Relaxed structures: BaB2TiO6

In BaB2TiO6, a fraction x of the B atoms was replaced by Al. Every composition used one cell of 10 atoms with 2 of these sites, and the atoms and the lattice relaxed.

BaB2TiO6 (R-3), relaxed in PBE (VASP):
{"group": "R-3", "cell": {"a": 5.072, "c": 16.833}, "sites": [["B", "6c", 0, 0, 0.2326], ["Ba", "3a", 0, 0, 0], ["O", "18f", 0.0244, 0.4619, 0.9023], ["Ti", "3b", 0, 0, 0.5]]}
